Relaxed structures: Mg3Ir2CuIn3

Films of Mg3Ir2CuIn3 with (10-10) faces were cut to different thicknesses. Each has the bulk's composition, and bare surfaces. Indices refer to the conventional cell of the ordered crystal (P-62m). The in-plane lattice was held at the bulk's, and all atoms relaxed.

Mg3Ir2CuIn3 (P-62m), relaxed in PBEsol:
{"group": "P-62m", "cell": {"a": 7.619, "c": 3.123}, "sites": [["Cu", "1a", 0, 0, 0], ["In", "3g", 0, 0.2844, 0.5], ["Ir", "2d", "1/3", "2/3", 0.5], ["Mg", "3f", 0, 0.611, 0]]}

Mg3Ir2CuIn3 (P-62m), relaxed in r2SCAN+D3(BJ)-ATM:
{"group": "P-62m", "cell": {"a": 7.611, "c": 3.133}, "sites": [["Cu", "1a", 0, 0, 0], ["In", "3g", 0, 0.2841, 0.5], ["Ir", "2d", "1/3", "2/3", 0.5], ["Mg", "3f", 0, 0.6109, 0]]}

The (10-10) surface of Mg3Ir2CuIn3 (P-62m), 6.6 Å film, relaxed in r2SCAN:
9
Lattice="3.1514 0 0 0 7.6347 0 0 0 18.1264" pbc="T T F"
Mg 0 5.557 6.457
In 1.576 2.65 6.949
Ir 1.576 7.608 7.016
Mg 0 0.794 9.063
Cu 0 3.694 9.063
In 1.576 5.874 9.063
Ir 1.576 7.608 11.11
In 1.576 2.65 11.177
Mg 0 5.557 11.669

The (10-10) surface of Mg3Ir2CuIn3 (P-62m), 6.6 Å film, relaxed in PBEsol:
9
Lattice="3.1226 0 0 0 7.6189 0 0 0 18.1264" pbc="T T F"
Mg 0 5.531 6.452
In 1.561 2.643 6.959
Ir 1.561 7.594 7.018
Mg 0 0.808 9.063
Cu 0 3.69 9.063
In 1.561 5.868 9.063
Ir 1.561 7.594 11.108
In 1.561 2.643 11.167
Mg 0 5.531 11.674

The (10-10) surface of Mg3Ir2CuIn3 (P-62m), 6.6 Å film, relaxed in r2SCAN+D3(BJ)-ATM:
9
Lattice="3.133 0 0 0 7.6113 0 0 0 18.1264" pbc="T T F"
Mg 0 5.527 6.464
In 1.566 2.648 6.945
Ir 1.566 7.586 7.016
Mg 0 0.801 9.063
Cu 0 3.68 9.063
In 1.566 5.858 9.063
Ir 1.566 7.586 11.11
In 1.566 2.648 11.182
Mg 0 5.527 11.663

The (10-10) surface of Mg3Ir2CuIn3 (P-62m), 13.2 Å film, relaxed in r2SCAN:
18
Lattice="3.1514 0 0 0 7.6347 0 0 0 24.713" pbc="T T F"
Mg 0 5.58 6.486
In 1.576 2.647 6.833
Ir 1.576 7.63 7.058
Cu 0 3.742 8.902
Mg 0 0.813 9.093
In 1.576 5.922 9.119
In 1.576 2.734 10.86
Ir 1.576 7.615 11.3
Mg 0 5.307 11.673
Mg 0 1.49 13.04
Ir 1.576 3.798 13.413
In 1.576 6.552 13.853
In 1.576 2.105 15.594
Mg 0 4.631 15.62
Cu 0 7.559 15.811
Ir 1.576 3.813 17.655
In 1.576 6.465 17.88
Mg 0 1.763 18.227

The (10-10) surface of Mg3Ir2CuIn3 (P-62m), 13.2 Å film, relaxed in PBEsol:
18
Lattice="3.1226 0 0 0 7.6189 0 0 0 24.713" pbc="T T F"
Mg 0 5.549 6.486
In 1.561 2.633 6.858
Ir 1.561 7.61 7.064
Cu 0 3.736 8.905
Mg 0 0.822 9.102
In 1.561 5.913 9.124
In 1.561 2.736 10.865
Ir 1.561 7.605 11.3
Mg 0 5.299 11.67
Mg 0 1.49 13.043
Ir 1.561 3.795 13.413
In 1.561 6.546 13.848
In 1.561 2.104 15.589
Mg 0 4.632 15.611
Cu 0 7.545 15.808
Ir 1.561 3.8 17.649
In 1.561 6.443 17.855
Mg 0 1.74 18.227

The (10-10) surface of Mg3Ir2CuIn3 (P-62m), 13.2 Å film, relaxed in r2SCAN+D3(BJ)-ATM:
18
Lattice="3.133 0 0 0 7.6113 0 0 0 24.713" pbc="T T F"
Mg 0 5.549 6.501
In 1.566 2.645 6.842
Ir 1.566 7.607 7.065
Cu 0 3.728 8.912
Mg 0 0.817 9.099
In 1.566 5.904 9.127
In 1.566 2.728 10.865
Ir 1.566 7.594 11.301
Mg 0 5.29 11.671
Mg 0 1.485 13.042
Ir 1.566 3.788 13.412
In 1.566 6.533 13.848
In 1.566 2.099 15.586
Mg 0 4.622 15.614
Cu 0 7.534 15.801
Ir 1.566 3.801 17.648
In 1.566 6.45 17.871
Mg 0 1.744 18.212

The (10-10) surface of Mg3Ir2CuIn3 (P-62m), 19.8 Å film, relaxed in r2SCAN:
27
Lattice="3.1514 0 0 0 7.6347 0 0 0 31.2996" pbc="T T F"
Mg 0 5.598 6.455
In 1.576 2.672 6.822
Ir 1.576 0.015 7.039
Cu 0 3.746 8.914
Mg 0 0.829 9.071
In 1.576 5.927 9.085
In 1.576 2.727 10.873
Ir 1.576 7.617 11.269
Mg 0 5.287 11.632
Mg 0 1.485 13.062
Ir 1.576 3.798 13.429
In 1.576 6.529 13.787
In 1.576 2.162 15.65
Mg 0 4.633 15.65
Cu 0 7.633 15.65
In 1.576 6.529 17.512
Ir 1.576 3.798 17.871
Mg 0 1.485 18.237
Mg 0 5.287 19.667
Ir 1.576 7.617 20.03
In 1.576 2.727 20.426
Mg 0 0.829 22.229
In 1.576 5.927 22.215
Cu 0 3.746 22.386
Ir 1.576 0.015 24.26
In 1.576 2.672 24.477
Mg 0 5.598 24.845

The (10-10) surface of Mg3Ir2CuIn3 (P-62m), 19.8 Å film, relaxed in PBEsol:
27
Lattice="3.1226 0 0 0 7.6189 0 0 0 31.2996" pbc="T T F"
Mg 0 5.567 6.46
In 1.561 2.657 6.854
Ir 1.561 0.01 7.052
Cu 0 3.739 8.925
Mg 0 0.836 9.087
In 1.561 5.917 9.096
In 1.561 2.725 10.886
Ir 1.561 7.604 11.277
Mg 0 5.277 11.637
Mg 0 1.481 13.072
Ir 1.561 3.793 13.435
In 1.561 6.518 13.79
Cu 0 0.001 15.65
In 1.561 2.162 15.65
Mg 0 4.632 15.65
In 1.561 6.518 17.51
Ir 1.561 3.793 17.865
Mg 0 1.481 18.228
Mg 0 5.277 19.663
Ir 1.561 7.604 20.022
In 1.561 2.725 20.414
Mg 0 0.836 22.213
In 1.561 5.917 22.203
Cu 0 3.739 22.375
Ir 1.561 0.01 24.248
In 1.561 2.657 24.445
Mg 0 5.567 24.84

The (10-10) surface of Mg3Ir2CuIn3 (P-62m), 19.8 Å film, relaxed in r2SCAN+D3(BJ)-ATM:
27
Lattice="3.133 0 0 0 7.6113 0 0 0 31.2996" pbc="T T F"
Mg 0 5.566 6.478
In 1.566 2.669 6.841
Ir 1.566 0.014 7.056
Cu 0 3.732 8.933
Mg 0 0.832 9.087
In 1.566 5.909 9.103
In 1.566 2.72 10.888
Ir 1.566 7.595 11.281
Mg 0 5.27 11.64
Mg 0 1.479 13.072
Ir 1.566 3.788 13.436
In 1.566 6.51 13.793
In 1.566 2.156 15.65
Mg 0 4.624 15.65
Cu 0 7.61 15.65
In 1.566 6.51 17.506
Ir 1.566 3.788 17.863
Mg 0 1.479 18.227
Mg 0 5.27 19.659
Ir 1.566 7.595 20.019
In 1.566 2.72 20.412
Mg 0 0.832 22.213
In 1.566 5.909 22.197
Cu 0 3.732 22.367
Ir 1.566 0.014 24.244
In 1.566 2.669 24.459
Mg 0 5.566 24.821
